Relaxed structures: BN

One point defect at a time was put into a sheet of BN: B vacancy; N vacancy. The perfect cell has 32 atoms. Its lattice was held, and the atoms relaxed.

A sheet of BN, relaxed in r2SCAN (VASP):
32
Lattice="10.0073 0 0 -5.0037 8.6666 0 0 0 13" pbc="T T F"
B 0 0 6.5
B 2.502 0 6.5
B 5.004 0 6.5
B 7.505 0 6.5
N 0 1.444 6.5
N 2.502 1.444 6.5
N 5.004 1.444 6.5
N 7.505 1.444 6.5
B -1.251 2.167 6.5
B 1.251 2.167 6.5
B 3.753 2.167 6.5
B 6.255 2.167 6.5
N -1.251 3.611 6.5
N 1.251 3.611 6.5
N 3.753 3.611 6.5
N 6.255 3.611 6.5
B -2.502 4.333 6.5
B 0 4.333 6.5
B 2.502 4.333 6.5
B 5.004 4.333 6.5
N -2.502 5.778 6.5
N 0 5.778 6.5
N 2.502 5.778 6.5
N 5.004 5.778 6.5
B -3.753 6.5 6.5
B -1.251 6.5 6.5
B 1.251 6.5 6.5
B 3.753 6.5 6.5
N -3.753 7.944 6.5
N -1.251 7.944 6.5
N 1.251 7.944 6.5
N 3.753 7.944 6.5

A sheet of BN, relaxed in RPBE (VASP):
32
Lattice="10.0977 0 0 -5.0489 8.7449 0 0 0 13" pbc="T T F"
B 0 0 6.5
B 2.524 0 6.5
B 5.049 0 6.5
B 7.573 0 6.5
N 0 1.457 6.5
N 2.524 1.457 6.5
N 5.049 1.457 6.5
N 7.573 1.457 6.5
B -1.262 2.186 6.5
B 1.262 2.186 6.5
B 3.787 2.186 6.5
B 6.311 2.186 6.5
N -1.262 3.644 6.5
N 1.262 3.644 6.5
N 3.787 3.644 6.5
N 6.311 3.644 6.5
B -2.524 4.372 6.5
B 0 4.372 6.5
B 2.524 4.372 6.5
B 5.049 4.372 6.5
N -2.524 5.83 6.5
N 0 5.83 6.5
N 2.524 5.83 6.5
N 5.049 5.83 6.5
B -3.787 6.559 6.5
B -1.262 6.559 6.5
B 1.262 6.559 6.5
B 3.787 6.559 6.5
N -3.787 8.016 6.5
N -1.262 8.016 6.5
N 1.262 8.016 6.5
N 3.787 8.016 6.5

A neutral B vacancy in a sheet of BN, 32-atom cell, spin-polarized, relaxed in r2SCAN (VASP):
31
Lattice="10.0073 0 0 -5.0037 8.6666 0 0 0 13" pbc="T T F"
B 2.492 0.007 6.5
B 7.515 0.007 6.5
N 2.511 1.45 6.5
N 5.004 1.444 6.5
N 7.497 1.45 6.5
N 0 1.514 6.5
B 1.252 2.155 6.5
B 3.753 2.167 6.5
B 6.255 2.167 6.5
B 8.755 2.155 6.5
N -1.252 3.614 6.5
N 1.252 3.614 6.5
N 3.752 3.612 6.5
N 6.255 3.612 6.5
B -2.5 4.334 6.5
B 0 4.329 6.5
B 2.5 4.334 6.5
B 5.004 4.334 6.5
N -2.5 5.775 6.5
N 0 5.778 6.5
N 2.5 5.775 6.5
N 5.004 5.767 6.5
B -1.255 6.502 6.5
B 1.255 6.502 6.5
B 3.764 6.505 6.5
B 6.244 6.505 6.5
N -3.693 7.91 6.5
N -1.248 7.944 6.5
N 1.248 7.944 6.5
N 3.693 7.91 6.5
B 0 8.665 6.5

A neutral B vacancy in a sheet of BN, 32-atom cell, spin-polarized, relaxed in PBE (Quantum ESPRESSO):
31
Lattice="10.0457 0 0 -5.0228 8.6998 0 0 0 13" pbc="T T F"
B 2.503 0.005 6.5
B 7.543 0.005 6.5
N 5.023 1.449 6.5
N 0 1.525 6.5
N 2.52 1.455 6.5
N 7.525 1.455 6.5
B 1.256 2.165 6.5
B 3.767 2.175 6.5
B 6.279 2.175 6.5
B 8.789 2.165 6.5
N -1.257 3.629 6.5
N 1.257 3.629 6.5
N 3.766 3.625 6.5
N 6.279 3.625 6.5
B 0 4.346 6.5
B -2.51 4.351 6.5
B 2.51 4.351 6.5
B 5.023 4.351 6.5
N -2.508 5.797 6.5
N 0 5.8 6.5
N 2.508 5.797 6.5
N 5.023 5.79 6.5
B -1.259 6.527 6.5
B 1.259 6.527 6.5
B 3.776 6.529 6.5
B 6.27 6.529 6.5
N -3.702 7.937 6.5
N 3.702 7.937 6.5
N -1.251 7.974 6.5
N 1.251 7.974 6.5
B 0 8.698 6.5

A neutral B vacancy in a sheet of BN, 32-atom cell, spin-polarized, relaxed in RPBE (VASP):
31
Lattice="10.0977 0 0 -5.0489 8.7449 0 0 0 13" pbc="T T F"
B 2.517 0.005 6.5
B 7.58 0.005 6.5
N 0 1.538 6.5
N 2.533 1.462 6.5
N 5.049 1.457 6.5
N 7.565 1.462 6.5
B 1.263 2.178 6.5
B 3.786 2.186 6.5
B 6.312 2.186 6.5
B 8.835 2.178 6.5
N -1.264 3.649 6.5
N 1.264 3.649 6.5
N 3.786 3.644 6.5
N 6.312 3.644 6.5
B -2.523 4.373 6.5
B 0 4.369 6.5
B 2.523 4.373 6.5
B 5.049 4.373 6.5
N -2.521 5.826 6.5
N 0 5.83 6.5
N 2.521 5.826 6.5
N 5.049 5.82 6.5
B -1.265 6.56 6.5
B 1.265 6.56 6.5
B 3.795 6.562 6.5
B 6.303 6.562 6.5
N -3.717 7.976 6.5
N -1.257 8.015 6.5
N 1.257 8.015 6.5
N 3.717 7.976 6.5
B 0 8.743 6.5

A neutral N vacancy in a sheet of BN, 32-atom cell, spin-polarized, relaxed in r2SCAN (VASP):
31
Lattice="10.0073 0 0 -5.0037 8.6666 0 0 0 13" pbc="T T F"
B 5.004 -0.001 6.5
B 0 0.102 6.5
N 2.453 1.434 6.5
N 5.004 1.445 6.5
N 7.554 1.434 6.5
B -1.163 2.116 6.5
B 1.163 2.116 6.5
B 3.731 2.162 6.5
B 6.277 2.162 6.5
N -1.218 3.574 6.5
N 1.218 3.574 6.5
N 3.745 3.607 6.5
N 6.262 3.607 6.5
B -2.487 4.316 6.5
B 0 4.336 6.5
B 2.487 4.316 6.5
B 5.004 4.333 6.5
N -2.502 5.777 6.5
N 0 5.778 6.5
N 2.502 5.777 6.5
N 5.004 5.787 6.5
B -3.76 6.521 6.5
B -1.25 6.5 6.5
B 1.25 6.5 6.5
B 3.76 6.521 6.5
N -1.251 7.944 6.5
N 1.251 7.944 6.5
N -3.768 7.991 6.5
N 3.768 7.991 6.5
B -2.5 8.665 6.5
B 2.5 8.665 6.5

A neutral N vacancy in a sheet of BN, 32-atom cell, spin-polarized, relaxed in PBE (Quantum ESPRESSO):
31
Lattice="10.0457 0 0 -5.0228 8.6998 0 0 0 13" pbc="T T F"
B 5.023 -0.001 6.5
B 0 0.102 6.5
N 2.462 1.441 6.5
N 7.584 1.441 6.5
N 5.023 1.451 6.5
B -1.167 2.124 6.5
B 1.167 2.124 6.5
B 3.745 2.17 6.5
B 6.301 2.17 6.5
N -1.223 3.586 6.5
N 1.223 3.586 6.5
N 3.759 3.62 6.5
N 6.286 3.62 6.5
B -2.496 4.333 6.5
B 2.496 4.333 6.5
B 5.023 4.35 6.5
B 0 4.352 6.5
N -2.512 5.799 6.5
N 0 5.799 6.5
N 2.512 5.799 6.5
N 5.023 5.809 6.5
B -3.774 6.547 6.5
B -1.255 6.525 6.5
B 1.255 6.525 6.5
B 3.774 6.547 6.5
N -3.784 8.023 6.5
N -1.256 7.975 6.5
N 1.256 7.975 6.5
N 3.784 8.023 6.5
B -2.51 8.699 6.5
B 2.51 8.699 6.5

A neutral N vacancy in a sheet of BN, 32-atom cell, spin-polarized, relaxed in RPBE (VASP):
31
Lattice="10.0977 0 0 -5.0489 8.7449 0 0 0 13" pbc="T T F"
B 0 0.101 6.5
N 2.475 1.448 6.5
N 7.622 1.448 6.5
N 5.049 1.458 6.5
B -1.175 2.136 6.5
B 1.175 2.136 6.5
B 3.765 2.182 6.5
B 6.333 2.182 6.5
N -1.229 3.606 6.5
N 1.229 3.606 6.5
N 3.779 3.639 6.5
N 6.319 3.639 6.5
B -2.509 4.356 6.5
B 0 4.374 6.5
B 2.509 4.356 6.5
B 5.049 4.372 6.5
N -2.525 5.83 6.5
N 0 5.83 6.5
N 2.525 5.83 6.5
N 5.049 5.839 6.5
B -3.794 6.58 6.5
B -1.261 6.559 6.5
B 1.261 6.559 6.5
B 3.794 6.58 6.5
N -1.262 8.016 6.5
N 1.262 8.016 6.5
N -3.803 8.064 6.5
N 3.803 8.064 6.5
B -2.523 8.744 6.5
B 0 8.744 6.5
B 2.523 8.744 6.5
